Relaxed structures: MgSc2MnO6

In MgSc2MnO6, one Mg atom in 4 was replaced by Na, Ca or Cu. All runs used one cell of 40 atoms, in which the atoms and the lattice relaxed.

MgSc2MnO6 (R-3), spin-polarized, relaxed in r2SCAN:
{"group": "R-3", "cell": {"a": 5.268, "c": 13.142}, "sites": [["Mg", "3a", 0, 0, 0], ["Mn", "3b", 0, 0, 0.5], ["O", "18f", 0.0297, 0.73, 0.5876], ["Sc", "6c", 0, 0, 0.2854]]}

MgSc2MnO6 (R-3), spin-polarized, relaxed in r2SCAN+rVV10:
{"group": "R-3", "cell": {"a": 5.256, "c": 13.063}, "sites": [["Mg", "3a", 0, 0, 0], ["Mn", "3b", 0, 0, 0.5], ["O", "18f", 0.031, 0.3008, 0.5875], ["Sc", "6c", 0, 0, 0.2841]]}

Na substituting for Mg in MgSc2MnO6 (R-3), 1 in 4, spin-polarized, relaxed in r2SCAN:
{"group": "R-3", "cell": {"a": 10.612, "c": 13.181}, "sites": [["Mg", "9e", 0, 0.5, 0], ["Mn", "3b", 0, 0, 0.5], ["Mn", "9d", 0, 0.5, 0.5], ["Na", "3a", 0, 0, 0], ["O", "18f", 0.0137, 0.1488, 0.4124], ["O", "18f", 0.0138, 0.6477, 0.4107], ["O", "18f", 0.0152, 0.1945, 0.7481], ["O", "18f", 0.0313, 0.8366, 0.9187], ["Sc", "6c", 0, 0, 0.2858], ["Sc", "18f", 0.0001, 0.4993, 0.2872]]}

Na substituting for Mg in MgSc2MnO6 (R-3), 1 in 4, spin-polarized, relaxed in PBEsol:
{"group": "R-3", "cell": {"a": 10.593, "c": 13.119}, "sites": [["Mg", "9e", 0, 0.5, 0], ["Mn", "3b", 0, 0, 0.5], ["Mn", "9d", 0, 0.5, 0.5], ["Na", "3a", 0, 0, 0], ["O", "18f", 0.013, 0.1482, 0.4124], ["O", "18f", 0.0134, 0.6473, 0.4109], ["O", "18f", 0.0157, 0.1944, 0.748], ["O", "18f", 0.0311, 0.8358, 0.9187], ["Sc", "6c", 0, 0, 0.2864], ["Sc", "18f", 0.0001, 0.5011, 0.7119]]}

Na substituting for Mg in MgSc2MnO6 (R-3), 1 in 4, spin-polarized, relaxed in r2SCAN+rVV10:
{"group": "R-3", "cell": {"a": 10.586, "c": 13.1}, "sites": [["Mg", "9e", 0, 0.5, 0], ["Mn", "3b", 0, 0, 0.5], ["Mn", "9d", 0, 0.5, 0.5], ["Na", "3a", 0, 0, 0], ["O", "18f", 0.0143, 0.1493, 0.4125], ["O", "18f", 0.0145, 0.1947, 0.7483], ["O", "18f", 0.0146, 0.6483, 0.4108], ["O", "18f", 0.0315, 0.8376, 0.9188], ["Sc", "6c", 0, 0, 0.2846], ["Sc", "18f", 0, 0.5009, 0.714]]}

Ca substituting for Mg in MgSc2MnO6 (R-3), 1 in 4, spin-polarized, relaxed in r2SCAN:
{"group": "R-3", "cell": {"a": 10.656, "c": 13.284}, "sites": [["Ca", "3a", 0, 0, 0], ["Mg", "9e", 0, 0.5, 0], ["Mn", "3b", 0, 0, 0.5], ["Mn", "9d", 0, 0.5, 0.5], ["O", "18f", 0.0124, 0.6467, 0.4106], ["O", "18f", 0.0165, 0.1495, 0.4128], ["O", "18f", 0.0168, 0.1942, 0.7469], ["O", "18f", 0.0277, 0.8328, 0.919], ["Sc", "6c", 0, 0, 0.2877], ["Sc", "18f", 0.0061, 0.5019, 0.2882]]}

Ca substituting for Mg in MgSc2MnO6 (R-3), 1 in 4, spin-polarized, relaxed in PBEsol:
{"group": "R-3", "cell": {"a": 10.633, "c": 13.22}, "sites": [["Ca", "3a", 0, 0, 0], ["Mg", "9e", 0, 0.5, 0], ["Mn", "3b", 0, 0, 0.5], ["Mn", "9d", 0, 0.5, 0.5], ["O", "18f", 0.0121, 0.6464, 0.4107], ["O", "18f", 0.0158, 0.1491, 0.4127], ["O", "18f", 0.0172, 0.1942, 0.7468], ["O", "18f", 0.0277, 0.8327, 0.9193], ["Sc", "6c", 0, 0, 0.2884], ["Sc", "18f", 0.0059, 0.5017, 0.2888]]}

Ca substituting for Mg in MgSc2MnO6 (R-3), 1 in 4, spin-polarized, relaxed in r2SCAN+rVV10:
{"group": "R-3", "cell": {"a": 10.631, "c": 13.21}, "sites": [["Ca", "3a", 0, 0, 0], ["Mg", "9e", 0, 0.5, 0], ["Mn", "3b", 0, 0, 0.5], ["Mn", "9d", 0, 0.5, 0.5], ["O", "18f", 0.0132, 0.6471, 0.4106], ["O", "18f", 0.0162, 0.1943, 0.7471], ["O", "18f", 0.0172, 0.1501, 0.4129], ["O", "18f", 0.0276, 0.8332, 0.9189], ["Sc", "6c", 0, 0, 0.2867], ["Sc", "18f", 0.0062, 0.5018, 0.2871]]}

Cu substituting for Mg in MgSc2MnO6 (R-3), 1 in 4, spin-polarized, relaxed in r2SCAN (doubtful):
{"group": "R-3", "cell": {"a": 10.529, "c": 13.163}, "sites": [["Cu", "3a", 0, 0, 0], ["Mg", "9e", 0, 0.5, 0], ["Mn", "3b", 0, 0, 0.5], ["Mn", "9d", 0, 0.5, 0.5], ["O", "18f", 0.0141, 0.1495, 0.4123], ["O", "18f", 0.0152, 0.65, 0.4125], ["O", "18f", 0.0167, 0.1987, 0.7456], ["O", "18f", 0.0315, 0.8487, 0.9211], ["Sc", "6c", 0, 0, 0.2853], ["Sc", "18f", 0.0004, 0.5009, 0.7144]]}

Cu substituting for Mg in MgSc2MnO6 (R-3), 1 in 4, spin-polarized, relaxed in PBEsol (doubtful):
{"group": "R-3", "cell": {"a": 10.509, "c": 13.103}, "sites": [["Cu", "3a", 0, 0, 0], ["Mg", "9e", 0, 0.5, 0], ["Mn", "3b", 0, 0, 0.5], ["Mn", "9d", 0, 0.5, 0.5], ["O", "18f", 0.0133, 0.149, 0.4122], ["O", "18f", 0.0147, 0.6496, 0.4124], ["O", "18f", 0.0171, 0.1985, 0.7455], ["O", "18f", 0.0317, 0.8481, 0.9211], ["Sc", "6c", 0, 0, 0.286], ["Sc", "18f", 0.0007, 0.501, 0.7137]]}

Cu substituting for Mg in MgSc2MnO6 (R-3), 1 in 4, spin-polarized, relaxed in r2SCAN+rVV10 (doubtful):
{"group": "R-3", "cell": {"a": 10.506, "c": 13.08}, "sites": [["Cu", "3a", 0, 0, 0], ["Mg", "9e", 0, 0.5, 0], ["Mn", "3b", 0, 0, 0.5], ["Mn", "9d", 0, 0.5, 0.5], ["O", "18f", 0.0148, 0.1501, 0.4125], ["O", "18f", 0.0159, 0.6506, 0.4126], ["O", "18f", 0.0162, 0.1987, 0.7457], ["O", "18f", 0.0317, 0.8493, 0.921], ["Sc", "6c", 0, 0, 0.2841], ["Sc", "18f", 0.0004, 0.5009, 0.7157]]}
